Relaxed structures: TiCo6Si5

In TiCo6Si5 at 6 GPa, every Ti atom was replaced by Nb or Ta. Each began in the structure of TiCo6Si5, and the atoms and the lattice relaxed at 6 GPa within its symmetry.

TiCo6Si5 (Cmmm), at 6 GPa, spin-polarized, relaxed in r2SCAN:
{"group": "Cmmm", "cell": {"a": 3.904, "b": 11.786, "c": 5.551}, "sites": [["Co", "4l", 0, 0.5, 0.2643], ["Co", "8n", 0, 0.1713, 0.254], ["Si", "2d", 0, 0, 0.5], ["Si", "4i", 0, 0.3367, 0], ["Si", "4j", 0, 0.3323, 0.5], ["Ti", "2a", 0, 0, 0]]}

TiCo6Si5 (Cmmm), at 6 GPa, spin-polarized, relaxed in HSE06:
{"group": "Cmmm", "cell": {"a": 3.903, "b": 11.791, "c": 5.531}, "sites": [["Co", "4l", 0, 0.5, 0.2623], ["Co", "8n", 0, 0.1707, 0.2538], ["Si", "2d", 0, 0, 0.5], ["Si", "4i", 0, 0.3363, 0], ["Si", "4j", 0, 0.3319, 0.5], ["Ti", "2a", 0, 0, 0]]}

TiCo6Si5 (Cmmm), at 6 GPa, spin-polarized, relaxed in HISS:
{"group": "Cmmm", "cell": {"a": 3.885, "b": 11.725, "c": 5.506}, "sites": [["Co", "4l", 0, 0.5, 0.2617], ["Co", "8n", 0, 0.1705, 0.254], ["Si", "2d", 0, 0, 0.5], ["Si", "4i", 0, 0.3356, 0], ["Si", "4j", 0, 0.3319, 0.5], ["Ti", "2a", 0, 0, 0]]}

NbCo6Si5 (Cmmm), at 6 GPa, relaxed in r2SCAN:
{"group": "Cmmm", "cell": {"a": 4.031, "b": 12.225, "c": 5.263}, "sites": [["Co", "4l", 0, 0.5, 0.2634], ["Co", "8n", 0, 0.1779, 0.2528], ["Nb", "2a", 0, 0, 0], ["Si", "2d", 0, 0, 0.5], ["Si", "4i", 0, 0.3355, 0], ["Si", "4j", 0, 0.3361, 0.5]]}

NbCo6Si5 (Cmmm), at 6 GPa, relaxed in PBEsol:
{"group": "Cmmm", "cell": {"a": 4.022, "b": 12.21, "c": 5.269}, "sites": [["Co", "4l", 0, 0.5, 0.2637], ["Co", "8n", 0, 0.1781, 0.2525], ["Nb", "2a", 0, 0, 0], ["Si", "2d", 0, 0, 0.5], ["Si", "4i", 0, 0.3361, 0], ["Si", "4j", 0, 0.336, 0.5]]}

NbCo6Si5 (Cmmm), at 6 GPa, relaxed in HSE06:
{"group": "Cmmm", "cell": {"a": 4.052, "b": 12.175, "c": 5.194}, "sites": [["Co", "4l", 0, 0.5, 0.2616], ["Co", "8n", 0, 0.1772, 0.2533], ["Nb", "2a", 0, 0, 0], ["Si", "2d", 0, 0, 0.5], ["Si", "4i", 0, 0.3344, 0], ["Si", "4j", 0, 0.336, 0.5]]}

NbCo6Si5 (Cmmm), at 6 GPa, relaxed in HISS:
{"group": "Cmmm", "cell": {"a": 4.028, "b": 12.096, "c": 5.169}, "sites": [["Co", "4l", 0, 0.5, 0.262], ["Co", "8n", 0, 0.1767, 0.2537], ["Nb", "2a", 0, 0, 0], ["Si", "2d", 0, 0, 0.5], ["Si", "4i", 0, 0.3334, 0], ["Si", "4j", 0, 0.3356, 0.5]]}

TaCo6Si5 (Cmmm), at 6 GPa, relaxed in r2SCAN:
{"group": "Cmmm", "cell": {"a": 4.034, "b": 12.174, "c": 5.272}, "sites": [["Co", "4l", 0, 0.5, 0.2633], ["Co", "8n", 0, 0.177, 0.2529], ["Si", "2d", 0, 0, 0.5], ["Si", "4i", 0, 0.3354, 0], ["Si", "4j", 0, 0.3359, 0.5], ["Ta", "2a", 0, 0, 0]]}

TaCo6Si5 (Cmmm), at 6 GPa, relaxed in PBEsol:
{"group": "Cmmm", "cell": {"a": 4.024, "b": 12.152, "c": 5.288}, "sites": [["Co", "4l", 0, 0.5, 0.2638], ["Co", "8n", 0, 0.1771, 0.2526], ["Si", "2d", 0, 0, 0.5], ["Si", "4i", 0, 0.3358, 0], ["Si", "4j", 0, 0.3357, 0.5], ["Ta", "2a", 0, 0, 0]]}

TaCo6Si5 (Cmmm), at 6 GPa, relaxed in HSE06:
{"group": "Cmmm", "cell": {"a": 4.056, "b": 12.154, "c": 5.199}, "sites": [["Co", "4l", 0, 0.5, 0.2619], ["Co", "8n", 0, 0.1767, 0.2534], ["Si", "2d", 0, 0, 0.5], ["Si", "4i", 0, 0.3343, 0], ["Si", "4j", 0, 0.3359, 0.5], ["Ta", "2a", 0, 0, 0]]}

TaCo6Si5 (Cmmm), at 6 GPa, relaxed in HISS:
{"group": "Cmmm", "cell": {"a": 4.032, "b": 12.078, "c": 5.172}, "sites": [["Co", "4l", 0, 0.5, 0.2619], ["Co", "8n", 0, 0.1763, 0.2538], ["Si", "2d", 0, 0, 0.5], ["Si", "4i", 0, 0.3334, 0], ["Si", "4j", 0, 0.3357, 0.5], ["Ta", "2a", 0, 0, 0]]}
